Relaxed structures: Cs2LaBiSe4

In Cs2LaBiSe4, every Se atom was replaced by S or Te. Each began in the structure of Cs2LaBiSe4, and the atoms and the lattice relaxed within its symmetry.

Cs2LaBiSe4 (P2/m), relaxed in PBEsol+D3(BJ) (GPAW):
{"group": "P2/m", "cell": {"a": 7.444, "b": 4.299, "c": 8.51, "beta": 106.94}, "sites": [["Bi", "1g", 0.5, 0, 0.5], ["Cs", "1a", 0, 0, 0], ["Cs", "1e", 0.5, 0.5, 0], ["La", "1f", 0, 0.5, 0.5], ["Se", "2m", 0.2356, 0, 0.6976], ["Se", "2n", 0.2707, 0.5, 0.3026]]}

Cs2LaBiSe4 (P2/m), relaxed in vdW-DF-cx (SIESTA):
{"group": "P2/m", "cell": {"a": 7.606, "b": 4.403, "c": 8.681, "beta": 107.08}, "sites": [["Bi", "1g", 0.5, 0, 0.5], ["Cs", "1a", 0, 0, 0], ["Cs", "1e", 0.5, 0.5, 0], ["La", "1f", 0, 0.5, 0.5], ["Se", "2m", 0.2338, 0, 0.6967], ["Se", "2n", 0.2695, 0.5, 0.3032]]}

Cs2LaBiS4 (P2/m), relaxed in PBEsol (our DFT code):
{"group": "P2/m", "cell": {"a": 7.3, "b": 4.221, "c": 8.298, "beta": 107.05}, "sites": [["Bi", "1g", 0.5, 0, 0.5], ["Cs", "1a", 0, 0, 0], ["Cs", "1e", 0.5, 0.5, 0], ["La", "1f", 0, 0.5, 0.5], ["S", "2m", 0.233, 0, 0.6905], ["S", "2n", 0.2722, 0.5, 0.3088]]}

Cs2LaBiS4 (P2/m), relaxed in PBEsol+D3(BJ) (GPAW):
{"group": "P2/m", "cell": {"a": 7.204, "b": 4.161, "c": 8.208, "beta": 106.98}, "sites": [["Bi", "1g", 0.5, 0, 0.5], ["Cs", "1a", 0, 0, 0], ["Cs", "1e", 0.5, 0.5, 0], ["La", "1f", 0, 0.5, 0.5], ["S", "2m", 0.2343, 0, 0.6936], ["S", "2n", 0.2715, 0.5, 0.3059]]}

Cs2LaBiS4 (P2/m), relaxed in vdW-DF-cx (SIESTA):
{"group": "P2/m", "cell": {"a": 7.342, "b": 4.252, "c": 8.351, "beta": 107.1}, "sites": [["Bi", "1g", 0.5, 0, 0.5], ["Cs", "1a", 0, 0, 0], ["Cs", "1e", 0.5, 0.5, 0], ["La", "1f", 0, 0.5, 0.5], ["S", "2m", 0.2325, 0, 0.6934], ["S", "2n", 0.2701, 0.5, 0.3058]]}

Cs2LaBiTe4 (P2/m), relaxed in PBEsol (our DFT code):
{"group": "P2/m", "cell": {"a": 8.042, "b": 4.633, "c": 9.159, "beta": 106.99}, "sites": [["Bi", "1g", 0.5, 0, 0.5], ["Cs", "1a", 0, 0, 0], ["Cs", "1e", 0.5, 0.5, 0], ["La", "1f", 0, 0.5, 0.5], ["Te", "2m", 0.2373, 0, 0.6977], ["Te", "2n", 0.273, 0.5, 0.3044]]}

Cs2LaBiTe4 (P2/m), relaxed in PBEsol+D3(BJ) (GPAW):
{"group": "P2/m", "cell": {"a": 7.886, "b": 4.538, "c": 9.044, "beta": 106.83}, "sites": [["Bi", "1g", 0.5, 0, 0.5], ["Cs", "1a", 0, 0, 0], ["Cs", "1e", 0.5, 0.5, 0], ["La", "1f", 0, 0.5, 0.5], ["Te", "2m", 0.2388, 0, 0.7019], ["Te", "2n", 0.2717, 0.5, 0.3002]]}

Cs2LaBiTe4 (P2/m), relaxed in vdW-DF-cx (SIESTA):
{"group": "P2/m", "cell": {"a": 8.075, "b": 4.66, "c": 9.236, "beta": 106.97}, "sites": [["Bi", "1g", 0.5, 0, 0.5], ["Cs", "1a", 0, 0, 0], ["Cs", "1e", 0.5, 0.5, 0], ["La", "1f", 0, 0.5, 0.5], ["Te", "2m", 0.2368, 0, 0.7], ["Te", "2n", 0.271, 0.5, 0.3016]]}

Cs2LaBiS4 (P2/m), held on the lattice of Cs2LaBiSe4, relaxed in r2SCAN (our DFT code):
{"group": "P2/m", "cell": {"a": 7.645, "b": 4.421, "c": 8.759, "beta": 106.94}, "sites": [["Bi", "1g", 0.5, 0, 0.5], ["Cs", "1a", 0, 0, 0], ["Cs", "1e", 0.5, 0.5, 0], ["La", "1f", 0, 0.5, 0.5], ["S", "2m", 0.2301, 0, 0.68], ["S", "2n", 0.2763, 0.5, 0.3196]]}

Cs2LaBiS4 (P2/m), held on the lattice of Cs2LaBiSe4, relaxed in PBEsol (our DFT code):
{"group": "P2/m", "cell": {"a": 7.56, "b": 4.37, "c": 8.608, "beta": 107.04}, "sites": [["Bi", "1g", 0.5, 0, 0.5], ["Cs", "1a", 0, 0, 0], ["Cs", "1e", 0.5, 0.5, 0], ["La", "1f", 0, 0.5, 0.5], ["S", "2m", 0.2296, 0, 0.6811], ["S", "2n", 0.2749, 0.5, 0.3178]]}

Cs2LaBiS4 (P2/m), held on the lattice of Cs2LaBiSe4, relaxed in PBEsol+D3(BJ) (GPAW):
{"group": "P2/m", "cell": {"a": 7.444, "b": 4.299, "c": 8.51, "beta": 106.94}, "sites": [["Bi", "1g", 0.5, 0, 0.5], ["Cs", "1a", 0, 0, 0], ["Cs", "1e", 0.5, 0.5, 0], ["La", "1f", 0, 0.5, 0.5], ["S", "2m", 0.2313, 0, 0.6849], ["S", "2n", 0.2741, 0.5, 0.3142]]}

Cs2LaBiS4 (P2/m), held on the lattice of Cs2LaBiSe4, relaxed in vdW-DF-cx (SIESTA):
{"group": "P2/m", "cell": {"a": 7.606, "b": 4.403, "c": 8.682, "beta": 107.08}, "sites": [["Bi", "1g", 0.5, 0, 0.5], ["Cs", "1a", 0, 0, 0], ["Cs", "1e", 0.5, 0.5, 0], ["La", "1f", 0, 0.5, 0.5], ["S", "2m", 0.2292, 0, 0.6844], ["S", "2n", 0.2726, 0.5, 0.3146]]}
